Relaxed structures from a DFT study of Ta on Al's site in AlN (P63mc)

They can include metastable forms and reference structures, such as a clean host or a free molecule. Learned potentials proposed many of the starting structures, and made any amorphous part.

A periodic cell (Al31N32Ta, charge +2), relaxed in r2SCAN:
64
Lattice="7.7677 2.6908 -4.9791 -1.5535 8.0724 -4.9791 7.7677 2.6908 4.9791" pbc="T T T"
N 4.66 9.874 -8.051
N 7.767 9.87 -8.051
Al 3.11 8.96 -7.463
Al 6.213 8.975 -7.46
N 4.67 6.273 -5.563
N 7.768 6.343 -5.583
N 3.124 8.961 -5.566
N 6.216 8.983 -5.565
N 9.32 8.982 -5.567
N 10.863 11.654 -5.567
Al 4.591 4.503 -4.956
Ta 7.765 4.485 -5.03
Al 3.109 7.173 -4.973
Al 6.163 7.226 -4.957
Al 9.369 7.226 -4.958
Al 4.665 9.864 -4.974
Al 7.768 9.861 -4.971
Al 10.871 9.868 -4.971
Al 12.408 12.489 -4.957
N 1.558 4.491 -3.075
N 4.66 4.485 -3.07
N 7.765 4.486 -3.077
N 10.87 4.482 -3.072
N 3.108 7.174 -3.079
N 6.213 7.175 -3.07
N 9.314 7.171 -3.072
N 12.413 7.179 -3.074
N 4.657 9.859 -3.075
N 7.768 9.856 -3.071
N 10.873 9.867 -3.074
N 13.97 9.877 -3.074
Al 3.102 3.586 -2.482
Al 1.564 6.282 -2.485
Al 4.653 6.282 -2.478
Al 10.869 6.276 -2.48
Al 3.109 8.957 -2.485
Al 6.212 8.973 -2.483
Al 9.33 8.971 -2.484
Al 12.421 8.972 -2.488
Al 6.164 3.564 -2.443
Al 9.367 3.56 -2.441
Al 7.763 6.334 -2.443
N 1.609 0.865 -0.602
N 3.102 3.583 -0.581
N 6.213 3.594 -0.562
N 9.314 3.591 -0.56
N 13.927 6.246 -0.603
N 4.654 6.281 -0.583
N 7.761 6.276 -0.561
N 10.863 6.268 -0.585
N 6.214 8.974 -0.582
N 9.335 8.958 -0.587
Al 3.179 1.809 0.022
Al 4.652 4.499 0.006
Al 7.765 4.486 0.027
Al 10.879 4.486 0.009
Al 6.195 7.174 0.006
Al 9.326 7.171 0.005
Al 7.788 9.796 0.022
N 10.883 4.488 1.908
N 7.764 4.486 1.968
Al 6.177 3.57 2.424
Al 9.353 3.569 2.425
Al 7.764 6.319 2.422

A periodic cell (Al31N32Ta, atomic moments summing to 1.3 μB), relaxed in r2SCAN:
64
Lattice="7.7677 2.6908 -4.9791 -1.5535 8.0724 -4.9791 7.7677 2.6908 4.9791" pbc="T T T"
N 4.657 9.867 -8.04
N 7.773 9.859 -8.036
Al 3.112 8.968 -7.452
Al 6.211 8.976 -7.456
N 4.673 6.271 -5.551
N 7.763 6.516 -5.601
N 3.147 8.963 -5.56
N 6.205 9.006 -5.566
N 9.34 8.998 -5.563
N 10.858 11.629 -5.562
Ta 7.769 4.484 -5.272
Al 3.111 7.172 -4.973
Al 4.668 9.88 -4.973
Al 7.771 9.866 -4.982
Al 10.877 9.865 -4.957
Al 4.589 4.479 -4.944
Al 0.039 7.12 -4.946
Al 6.183 7.239 -4.945
Al 9.346 7.232 -4.947
Al 12.392 12.506 -4.947
N 1.563 4.492 -3.083
N 4.646 4.486 -3.053
N 10.883 4.483 -3.056
N 3.109 7.173 -3.079
N 6.205 7.187 -3.054
N 9.319 7.177 -3.061
N 12.407 7.184 -3.088
N 7.772 9.848 -3.089
N 4.658 9.853 -3.083
N 10.875 9.865 -3.058
N 13.963 9.88 -3.088
N 7.765 4.486 -3.05
Al 3.096 3.579 -2.473
Al 6.216 3.594 -2.482
Al 9.314 3.591 -2.481
Al -0.005 3.652 -2.501
Al 1.566 6.281 -2.476
Al 4.656 6.28 -2.478
Al 7.762 6.273 -2.483
Al 10.866 6.277 -2.477
Al 3.111 8.956 -2.476
Al 6.216 8.982 -2.473
Al 9.324 8.964 -2.474
Al 12.432 8.967 -2.475
N 1.763 0.776 -0.626
N 3.096 3.58 -0.572
N 6.209 3.601 -0.565
N 9.311 3.593 -0.565
N 13.773 6.163 -0.621
N 4.653 6.282 -0.584
N 7.753 6.276 -0.565
N 10.839 6.266 -0.587
N 9.345 8.936 -0.582
N 6.215 8.981 -0.572
Al 3.174 1.787 0.034
Al 4.65 4.494 0
Al 7.762 4.488 0.039
Al 10.876 4.481 -0.002
Al 6.2 7.178 0
Al 9.313 7.16 0.006
N 10.893 4.489 1.891
N 7.765 4.485 2.004
Al 6.155 3.559 2.479
Al 9.378 3.554 2.473

A periodic cell (Al31N32Ta, charge -2), relaxed in r2SCAN:
64
Lattice="7.7677 2.6908 -4.9791 -1.5535 8.0724 -4.9791 7.7677 2.6908 4.9791" pbc="T T T"
N 4.66 9.841 -8.036
N 7.771 9.845 -8.036
Al 6.218 8.956 -7.453
Al 3.108 8.961 -7.446
N 7.762 6.592 -5.558
N 3.16 8.97 -5.555
N 6.201 9.019 -5.565
N 9.358 9.001 -5.558
N 10.865 11.611 -5.558
Ta 7.768 4.483 -5.505
N 4.661 6.278 -5.533
Al 3.102 7.178 -4.97
Al 4.674 9.907 -4.976
Al 7.777 9.874 -4.992
Al 4.583 4.472 -4.934
Al 0.038 7.124 -4.944
Al 6.186 7.248 -4.934
Al 9.346 7.228 -4.94
Al 10.888 9.858 -4.943
Al 12.394 12.509 -4.94
N 1.542 4.488 -3.092
N 7.756 4.491 -3.118
N 10.896 4.493 -3.057
N 3.096 7.182 -3.075
N 9.343 7.188 -3.058
N 12.422 7.173 -3.101
N 4.652 9.875 -3.092
N 7.791 9.852 -3.105
N 13.98 9.874 -3.101
N 4.611 4.492 -3.046
N 6.184 7.215 -3.046
N 10.9 9.852 -3.044
Al 3.053 3.554 -2.467
Al 6.215 3.597 -2.549
Al 9.3 3.6 -2.545
Al 1.555 6.264 -2.471
Al 4.648 6.286 -2.478
Al 7.76 6.272 -2.549
Al 10.889 6.282 -2.474
Al 12.484 8.937 -2.458
Al 3.121 8.976 -2.471
Al 6.216 9.033 -2.467
Al 9.329 8.972 -2.467
Al -0.011 3.563 -2.446
N 1.829 0.738 -0.605
N 3.103 3.582 -0.567
N 6.2 3.599 -0.637
N 9.33 3.582 -0.637
N 13.705 6.125 -0.577
N 4.657 6.28 -0.585
N 7.75 6.285 -0.637
N 10.824 6.265 -0.586
N 9.347 8.923 -0.576
N 6.216 8.975 -0.567
Al 3.171 1.787 0.035
Al 4.669 4.486 -0.006
Al 7.769 4.484 -0.043
Al 10.872 4.472 -0.012
Al 9.292 7.143 0.003
Al 6.217 7.168 -0.006
N 7.787 4.476 1.794
N 10.898 4.473 1.875
Al 6.232 3.61 2.535
Al 9.323 3.585 2.509

A periodic cell (Al31N32Ta, charge -2, atomic moments summing to 1.2 μB), relaxed in r2SCAN:
64
Lattice="7.7677 2.6908 -4.9791 -1.5535 8.0724 -4.9791 7.7677 2.6908 4.9791" pbc="T T T"
N 4.64 9.863 -7.999
N 7.793 9.746 -7.912
Al 3.069 8.984 -7.423
Al 6.193 8.957 -7.418
N 7.726 6.402 -5.596
N 4.631 6.295 -5.532
N 9.37 8.934 -5.52
N 3.08 8.985 -5.512
N 6.166 8.974 -5.542
N 10.929 11.634 -5.521
Al 7.775 9.832 -5.057
Ta 8.098 4.293 -4.979
Al 6.193 7.188 -4.95
Al 4.638 4.495 -4.95
Al 9.312 7.113 -4.923
Al -0.031 7.238 -4.858
Al 3.076 7.192 -4.94
Al 4.634 9.869 -4.941
Al 10.882 9.861 -4.928
Al 12.477 12.595 -4.923
N 7.763 9.818 -3.172
N 1.557 4.46 -3.054
N 4.631 4.49 -3.054
N 6.195 7.198 -3.054
N 12.404 7.211 -3.063
N 4.684 9.875 -3.054
N 13.939 9.869 -3.063
N 3.114 7.171 -3.04
N 9.314 7.194 -3.02
N 10.854 9.877 -3.026
N 10.991 4.521 -2.932
N 7.658 4.548 -2.824
Al 9.303 3.597 -2.666
Al -0.026 3.6 -2.488
Al 3.099 3.562 -2.475
Al 4.666 6.274 -2.46
Al 6.231 8.989 -2.476
Al 6.168 3.587 -2.435
Al 1.587 6.232 -2.42
Al 7.745 6.318 -2.435
Al 10.874 6.302 -2.439
Al 3.164 8.963 -2.42
Al 9.288 8.994 -2.444
Al 12.405 8.982 -2.447
N 1.773 0.769 -0.98
N 3.126 3.582 -0.58
N 9.337 3.578 -0.588
N 4.664 6.276 -0.562
N 10.845 6.316 -0.563
N 13.853 6.252 -0.616
N 6.227 8.955 -0.581
N 6.169 3.575 -0.54
N 7.755 6.323 -0.541
N 9.294 8.985 -0.533
Al 7.756 4.491 -0.09
Al 10.907 4.494 -0.078
Al 4.641 4.488 0.029
Al 6.201 7.189 0.029
Al 9.305 7.197 0.038
Al 3.037 1.788 0.121
N 7.732 4.505 1.839
N 10.913 4.512 1.808
Al 9.338 3.577 2.208
Al 6.19 3.604 2.491

A periodic cell (Al31N32Ta, charge -4), relaxed in r2SCAN:
64
Lattice="7.7677 2.6908 -4.9791 -1.5535 8.0724 -4.9791 7.7677 2.6908 4.9791" pbc="T T T"
N 4.66 9.792 -8.029
N 7.77 9.806 -8.037
Al 3.094 8.943 -7.437
Al 6.227 8.925 -7.443
N 6.206 9.03 -5.555
N 9.369 8.992 -5.551
N 10.879 11.607 -5.55
N 4.645 6.287 -5.514
N 3.16 8.959 -5.546
Ta 7.769 4.483 -5.425
N 7.752 6.563 -5.368
Al 4.671 9.93 -4.968
Al 7.789 9.894 -4.974
Al 4.556 4.481 -4.913
Al 0.038 7.105 -4.937
Al 3.092 7.183 -4.949
Al 9.358 7.231 -4.925
Al 6.165 7.267 -4.913
Al 10.899 9.852 -4.929
Al 12.399 12.498 -4.925
N 1.511 4.481 -3.089
N 10.928 4.513 -3.057
N 3.078 7.193 -3.054
N 9.386 7.214 -3.05
N 12.45 7.156 -3.085
N 4.642 9.905 -3.089
N 7.808 9.873 -3.09
N 14.01 9.858 -3.084
N 4.545 4.51 -3.034
N 6.134 7.264 -3.034
N 10.925 9.838 -3.033
N 7.751 4.495 -2.846
Al 6.142 3.563 -2.611
Al 9.358 3.566 -2.599
Al 7.753 6.354 -2.613
Al 1.541 6.236 -2.462
Al 4.632 6.295 -2.458
Al 10.919 6.29 -2.464
Al 3.138 9.001 -2.461
Al 9.337 8.994 -2.458
Al 2.982 3.518 -2.442
Al 12.538 8.906 -2.44
Al 6.212 9.112 -2.442
N 6.107 3.545 -0.74
N 9.428 3.526 -0.736
N 7.75 6.393 -0.741
N 4.667 6.274 -0.567
N 10.817 6.256 -0.576
N 9.356 8.928 -0.568
N 3.104 3.588 -0.547
Al 7.768 4.485 -0.479
N 6.212 8.972 -0.547
N 1.812 0.747 -0.438
N 13.727 6.149 -0.39
Al 3.187 1.796 0.041
Al 4.69 4.469 0.012
Al 10.861 4.452 0.006
Al 9.271 7.134 0.01
Al 6.242 7.158 0.012
N 7.783 4.476 1.283
N 10.89 4.447 1.889
Al 6.458 3.729 2.496
Al 9.096 3.717 2.499
Al 7.767 5.995 2.497

A periodic cell (Al31N32Ta, charge -4, atomic moments summing to 1 μB), relaxed in r2SCAN:
64
Lattice="7.7677 2.6908 -4.9791 -1.5535 8.0724 -4.9791 7.7677 2.6908 4.9791" pbc="T T T"
N 4.652 9.808 -8.04
N 7.77 9.804 -8.027
Al 6.214 8.93 -7.437
Al 3.081 8.959 -7.432
N 6.171 9.047 -5.555
N 10.883 11.609 -5.56
N 4.618 6.298 -5.535
N 7.659 6.617 -5.525
N 0.286 8.708 -5.487
N 3.121 8.989 -5.54
N 9.358 8.951 -5.543
Ta 7.936 4.509 -5.338
Al 9.326 7.092 -4.961
Al 3.065 7.202 -4.961
Al 4.64 9.934 -4.96
Al 7.783 9.864 -4.979
Al 4.578 4.487 -4.934
Al 6.123 7.28 -4.932
Al 10.881 9.841 -4.946
Al 12.399 12.523 -4.94
N 1.543 4.496 -3.104
N 4.573 4.506 -3.056
N 3.084 7.19 -3.059
N 9.364 7.201 -3.067
N 13.996 9.849 -3.075
N 4.656 9.896 -3.069
N 7.786 9.874 -3.097
N 10.924 4.506 -3.049
N 6.152 7.234 -3.05
N 12.477 7.174 -3.045
N 10.896 9.854 -3.047
N 7.746 4.477 -2.828
Al 6.148 3.565 -2.577
Al 9.356 3.571 -2.567
Al 7.764 6.325 -2.583
Al 4.637 6.284 -2.462
Al 10.914 6.291 -2.477
Al 12.479 8.947 -2.458
Al 3.133 8.995 -2.47
Al 9.317 8.986 -2.479
Al 6.22 9.065 -2.453
Al 3.013 3.529 -2.441
Al 1.551 6.238 -2.447
N 9.408 3.529 -0.694
N 6.132 3.559 -0.706
N 7.755 6.38 -0.712
N 3.197 3.649 -0.571
N 10.834 6.249 -0.589
N 4.673 6.287 -0.568
N 9.36 8.901 -0.584
N 6.204 8.956 -0.553
Al 7.764 4.486 -0.407
N 13.769 6.189 -0.441
Al 3.069 1.854 0.03
Al 4.724 4.496 0.038
Al 10.873 4.451 -0.004
Al 9.297 7.127 0
Al 6.235 7.156 0.021
Al 7.807 9.735 0.048
N 7.738 4.518 1.373
N 10.889 4.456 1.873
Al 9.125 3.727 2.496
Al 7.838 6.075 2.52
Al 6.461 3.676 2.557

A periodic cell (Al31N32Ta, charge -3, atomic moments summing to 0.5 μB), relaxed in r2SCAN:
64
Lattice="7.7677 2.6908 -4.9791 -1.5535 8.0724 -4.9791 7.7677 2.6908 4.9791" pbc="T T T"
N 4.657 9.81 -8.044
N 7.772 9.811 -8.031
Al 6.223 8.929 -7.445
Al 3.087 8.955 -7.447
N 3.158 8.96 -5.553
N 6.205 9.023 -5.559
N 9.356 8.992 -5.554
N 10.873 11.618 -5.553
N 4.65 6.284 -5.535
Ta 7.842 4.441 -5.389
N 7.738 6.533 -5.446
Al 3.099 7.18 -4.959
Al 4.672 9.916 -4.973
Al 7.781 9.89 -4.975
Al 4.566 4.484 -4.929
Al 0.038 7.093 -4.932
Al 9.341 7.226 -4.941
Al 6.167 7.257 -4.929
Al 10.89 9.857 -4.944
Al 12.395 12.514 -4.941
N 1.536 4.484 -3.086
N 10.925 4.508 -3.052
N 3.088 7.186 -3.061
N 9.368 7.207 -3.065
N 12.463 7.166 -3.064
N 14.008 9.842 -3.064
N 4.652 9.882 -3.086
N 7.792 9.882 -3.089
N 4.573 4.504 -3.047
N 6.153 7.241 -3.047
N 10.902 9.851 -3.048
N 7.758 4.49 -2.857
Al 6.157 3.566 -2.581
Al 9.356 3.567 -2.563
Al 7.758 6.338 -2.581
Al 1.55 6.245 -2.462
Al 4.642 6.289 -2.461
Al 10.914 6.292 -2.466
Al 12.484 8.937 -2.463
Al 3.134 8.989 -2.462
Al 9.323 8.994 -2.468
Al 3.022 3.533 -2.448
Al 6.219 9.07 -2.448
N 6.114 3.548 -0.713
N 9.397 3.544 -0.695
N 7.752 6.386 -0.713
N 4.664 6.276 -0.566
N 10.823 6.26 -0.58
N 9.355 8.93 -0.574
N 3.104 3.59 -0.546
N 13.746 6.176 -0.468
N 6.21 8.971 -0.546
N 1.807 0.75 -0.433
Al 7.75 4.495 -0.413
Al 3.197 1.802 0.047
Al 4.687 4.476 0.023
Al 10.86 4.461 0.005
Al 9.283 7.14 0.007
Al 6.235 7.157 0.023
N 7.722 4.512 1.361
N 10.873 4.456 1.891
Al 6.428 3.651 2.501
Al 9.097 3.717 2.47
Al 7.819 6.062 2.502

A periodic cell (Al31N32Ta, charge -3, atomic moments summing to 1.6 μB), relaxed in r2SCAN:
64
Lattice="7.7677 2.6908 -4.9791 -1.5535 8.0724 -4.9791 7.7677 2.6908 4.9791" pbc="T T T"
N 4.659 9.814 -8.038
N 7.772 9.82 -8.043
Al 6.224 8.93 -7.433
Al 3.088 8.958 -7.438
N 4.59 6.319 -5.566
N 9.366 9.005 -5.553
N 10.865 11.603 -5.553
N 7.827 6.612 -5.539
N 3.129 8.975 -5.547
N 6.202 8.988 -5.547
Ta 7.66 4.546 -5.284
Al 3.074 7.194 -4.957
Al 4.673 9.895 -4.966
Al 7.777 9.869 -4.966
Al 4.672 4.516 -4.949
Al 0.014 7.131 -4.949
Al 6.193 7.149 -4.95
Al 9.386 7.25 -4.94
Al 10.892 9.856 -4.949
Al 12.396 12.463 -4.939
N 1.531 4.465 -3.079
N 4.604 4.496 -3.053
N 10.917 4.505 -3.063
N 3.09 7.186 -3.06
N 6.176 7.219 -3.054
N 9.365 7.203 -3.06
N 12.441 7.176 -3.088
N 4.667 9.895 -3.079
N 7.778 9.88 -3.066
N 10.888 9.859 -3.055
N 13.988 9.856 -3.088
N 7.784 4.475 -2.785
Al 3.059 3.565 -2.474
Al 6.174 3.568 -2.549
Al 9.373 3.558 -2.53
Al 1.547 6.238 -2.463
Al 4.653 6.283 -2.479
Al 7.764 6.322 -2.549
Al 10.914 6.29 -2.454
Al 12.471 8.945 -2.468
Al 3.138 8.996 -2.462
Al 6.21 9.023 -2.475
Al 9.321 8.991 -2.46
N 6.133 3.544 -0.68
N 9.425 3.528 -0.669
N 7.765 6.371 -0.68
N 3.113 3.593 -0.571
N 13.722 6.06 -0.558
N 4.669 6.274 -0.58
N 10.852 6.28 -0.568
N 9.327 8.947 -0.568
N 6.213 8.961 -0.571
N 1.713 0.805 -0.489
Al 7.783 4.476 -0.395
Al 3.153 1.804 0.031
Al 4.685 4.472 0.007
Al 10.877 4.475 0.013
Al 6.237 7.16 0.007
Al 9.302 7.151 0.014
N 7.787 4.474 1.401
N 10.868 4.469 1.913
Al 6.378 3.709 2.495
Al 9.149 3.687 2.488
Al 7.744 6.077 2.496

A periodic cell (Al31N32Ta, charge -1, atomic moments summing to 0.7 μB), relaxed in r2SCAN:
64
Lattice="7.7677 2.6908 -4.9791 -1.5535 8.0724 -4.9791 7.7677 2.6908 4.9791" pbc="T T T"
N 7.771 9.85 -8.031
N 4.662 9.854 -8.037
Al 6.213 8.963 -7.452
Al 3.112 8.968 -7.45
N 7.74 6.574 -5.588
N 3.149 8.967 -5.557
N 6.197 9.016 -5.563
N 9.346 8.999 -5.56
N 10.861 11.62 -5.562
N 4.664 6.274 -5.545
Ta 7.821 4.516 -5.442
Al 3.103 7.173 -4.974
Al 4.665 9.897 -4.973
Al 7.771 9.87 -4.986
Al 10.88 9.862 -4.951
Al 4.59 4.472 -4.935
Al 0.036 7.105 -4.94
Al 9.339 7.227 -4.94
Al 6.167 7.251 -4.934
Al 12.393 12.513 -4.942
N 1.557 4.496 -3.093
N 7.766 4.492 -3.105
N 10.89 4.487 -3.053
N 3.103 7.179 -3.079
N 9.327 7.186 -3.058
N 12.42 7.181 -3.087
N 4.659 9.867 -3.082
N 7.777 9.861 -3.096
N 10.884 9.862 -3.052
N 13.977 9.871 -3.093
N 4.627 4.488 -3.046
N 6.193 7.198 -3.046
Al 0.014 3.614 -2.479
Al 3.07 3.564 -2.464
Al 6.219 3.598 -2.525
Al 9.304 3.6 -2.512
Al 1.562 6.276 -2.473
Al 4.649 6.281 -2.475
Al 7.764 6.267 -2.514
Al 10.876 6.281 -2.476
Al 3.118 8.965 -2.473
Al 6.219 9.002 -2.472
Al 9.322 8.973 -2.473
Al 12.45 8.959 -2.47
N 1.8 0.73 -0.617
N 3.094 3.579 -0.564
N 6.199 3.6 -0.606
N 9.314 3.589 -0.597
N 13.745 6.148 -0.588
N 4.652 6.278 -0.582
N 7.749 6.276 -0.597
N 10.833 6.263 -0.589
N 9.345 8.926 -0.582
N 6.213 8.972 -0.571
Al 3.164 1.784 0.039
Al 4.657 4.488 0
Al 7.758 4.483 0.003
Al 10.875 4.476 -0.01
Al 6.204 7.17 -0.003
Al 9.306 7.15 -0.001
N 7.757 4.476 1.902
N 10.898 4.482 1.879
Al 6.188 3.58 2.528
Al 9.359 3.589 2.494

A periodic cell (Al31N32Ta, charge -1, atomic moments summing to 1.8 μB), relaxed in r2SCAN:
64
Lattice="7.7677 2.6908 -4.9791 -1.5535 8.0724 -4.9791 7.7677 2.6908 4.9791" pbc="T T T"
N 4.647 9.868 -8.047
N 7.771 9.851 -8.038
Al 6.199 8.977 -7.458
Al 3.101 8.976 -7.44
N 7.682 6.587 -5.65
N 4.638 6.29 -5.556
N 6.169 9.028 -5.572
N 9.349 8.958 -5.557
N 10.876 11.628 -5.567
N 3.109 8.994 -5.547
Ta 7.917 4.551 -5.185
Al 9.323 7.109 -4.965
Al 3.079 7.193 -4.979
Al 6.148 7.256 -4.958
Al 7.774 9.833 -5
Al 4.637 9.898 -4.968
Al 10.87 9.855 -4.963
Al 12.404 12.536 -4.96
N 1.566 4.488 -3.097
N 4.652 4.491 -3.077
N 3.102 7.173 -3.08
N 6.2 7.185 -3.063
N 9.322 7.178 -3.057
N 12.417 7.192 -3.076
N 7.766 9.83 -3.116
N 4.659 9.864 -3.074
N 10.867 9.873 -3.061
N 13.95 9.883 -3.106
N 7.745 4.475 -2.992
N 10.888 4.479 -3.047
Al 3.105 3.585 -2.484
Al 6.203 3.592 -2.475
Al 9.312 3.595 -2.488
Al -0.009 3.653 -2.505
Al 1.564 6.266 -2.464
Al 4.653 6.277 -2.485
Al 7.767 6.267 -2.494
Al 10.867 6.274 -2.483
Al 3.111 8.959 -2.483
Al 6.215 8.978 -2.482
Al 9.318 8.959 -2.485
Al 12.422 8.978 -2.475
N 1.784 0.668 -0.696
N 3.175 3.627 -0.609
N 6.216 3.611 -0.561
N 9.329 3.575 -0.566
N 13.838 6.203 -0.608
N 4.659 6.291 -0.591
N 7.759 6.277 -0.569
N 10.859 6.261 -0.592
N 9.345 8.91 -0.589
N 6.21 8.968 -0.582
Al 3.051 1.832 0.018
Al 4.675 4.512 0.008
Al 7.777 4.482 0.021
Al 10.89 4.474 -0.015
Al 9.328 7.147 -0.003
Al 6.202 7.177 -0.009
Al 12.391 7.176 0.013
Al 7.805 9.775 0.023
N 10.895 4.493 1.873
N 7.771 4.483 1.983
Al 9.383 3.543 2.447
Al 6.175 3.574 2.504

A periodic cell (Al31N32Ta, charge +1, atomic moments summing to 0.7 μB), relaxed in r2SCAN:
64
Lattice="7.7677 2.6908 -4.9791 -1.5535 8.0724 -4.9791 7.7677 2.6908 4.9791" pbc="T T T"
N 4.657 9.869 -8.049
N 7.774 9.863 -8.045
Al 3.112 8.964 -7.459
Al 6.212 8.975 -7.46
N 4.664 6.279 -5.558
N 7.756 6.414 -5.604
N 3.14 8.968 -5.564
N 6.212 8.991 -5.567
N 9.328 8.987 -5.565
N 10.859 11.644 -5.564
Ta 7.784 4.43 -5.139
Al 3.109 7.178 -4.973
Al 6.183 7.223 -4.955
Al 9.34 7.219 -4.958
Al 4.672 9.871 -4.972
Al 7.769 9.861 -4.976
Al 10.872 9.865 -4.965
Al 12.394 12.51 -4.956
Al 4.577 4.503 -4.947
N 1.563 4.492 -3.081
N 4.656 4.486 -3.058
N 10.879 4.482 -3.059
N 3.108 7.175 -3.079
N 6.212 7.178 -3.063
N 9.314 7.172 -3.07
N 12.407 7.184 -3.085
N 4.659 9.855 -3.077
N 7.771 9.851 -3.079
N 10.872 9.867 -3.067
N 13.965 9.88 -3.088
N 7.77 4.469 -3.049
Al -0.005 3.648 -2.526
Al 3.102 3.585 -2.477
Al 6.197 3.574 -2.459
Al 9.338 3.572 -2.452
Al 1.567 6.28 -2.48
Al 4.656 6.283 -2.479
Al 7.766 6.288 -2.473
Al 10.865 6.278 -2.479
Al 3.11 8.956 -2.478
Al 6.216 8.973 -2.479
Al 9.328 8.963 -2.482
Al 12.425 8.973 -2.483
N 1.71 0.833 -0.611
N 3.098 3.587 -0.577
N 6.209 3.598 -0.557
N 9.311 3.593 -0.555
N 13.827 6.228 -0.616
N 4.653 6.288 -0.586
N 7.754 6.277 -0.566
N 10.845 6.271 -0.586
N 9.339 8.949 -0.586
N 6.214 8.991 -0.577
Al 3.194 1.811 0.034
Al 4.649 4.504 0.001
Al 7.761 4.489 0.037
Al 10.877 4.487 0.002
Al 6.197 7.182 -0.001
Al 9.314 7.167 0.004
Al 7.803 9.804 0.027
N 10.89 4.49 1.899
N 7.764 4.485 2.007
Al 6.157 3.561 2.448
Al 9.373 3.558 2.438

A periodic cell (Al31N32Ta, charge -1, atomic moments summing to 1.8 μB), relaxed in r2SCAN:
64
Lattice="7.7677 2.6908 -4.9791 -1.5535 8.0724 -4.9791 7.7677 2.6908 4.9791" pbc="T T T"
N 7.766 9.843 -8.04
N 4.632 9.857 -8.046
Al 6.191 8.971 -7.459
Al 3.084 8.974 -7.446
N 7.748 6.588 -5.797
N 4.62 6.304 -5.583
N 3.08 8.986 -5.551
N 6.176 8.991 -5.562
N 9.335 8.975 -5.559
N 10.867 11.636 -5.563
Al 4.696 4.502 -4.958
Ta 7.756 4.794 -5.02
Al 3.075 7.191 -4.977
Al 7.759 9.845 -4.981
Al 4.63 9.868 -4.97
Al 10.865 9.867 -4.968
Al 12.409 12.539 -4.968
Al 6.167 7.193 -4.947
Al 9.336 7.181 -4.941
N 1.576 4.501 -3.136
N 4.646 4.483 -3.058
N 3.096 7.175 -3.078
N 12.412 7.187 -3.083
N 4.648 9.86 -3.085
N 7.753 9.854 -3.092
N 10.855 9.879 -3.073
N 13.929 9.89 -3.139
N 10.876 4.479 -3.044
N 6.184 7.208 -3.04
N 9.332 7.207 -3.037
N 7.76 4.403 -2.885
Al 3.094 3.589 -2.495
Al 6.185 3.569 -2.455
Al 9.331 3.562 -2.451
Al 7.76 6.247 -2.538
Al 1.556 6.264 -2.479
Al 4.648 6.276 -2.487
Al 10.872 6.279 -2.469
Al 3.107 8.963 -2.478
Al 6.202 8.99 -2.475
Al 9.308 8.987 -2.472
Al 12.408 8.979 -2.495
N 1.635 0.792 -0.637
N 3.111 3.601 -0.603
N 6.184 3.582 -0.552
N 13.879 6.179 -0.638
N 4.641 6.275 -0.594
N 7.76 6.286 -0.585
N 10.883 6.279 -0.581
N 6.202 8.973 -0.585
N 9.313 8.962 -0.586
N 9.338 3.571 -0.55
Al 3.043 1.808 0.031
Al 4.645 4.49 0.003
Al 7.762 4.477 -0.034
Al 10.885 4.488 0.005
Al 6.191 7.182 -0.043
Al 9.334 7.177 -0.04
Al 7.762 9.844 0.014
N 7.755 4.498 1.915
N 10.866 4.49 1.899
Al 7.752 6.349 2.326
Al 6.187 3.573 2.479
Al 9.324 3.569 2.477
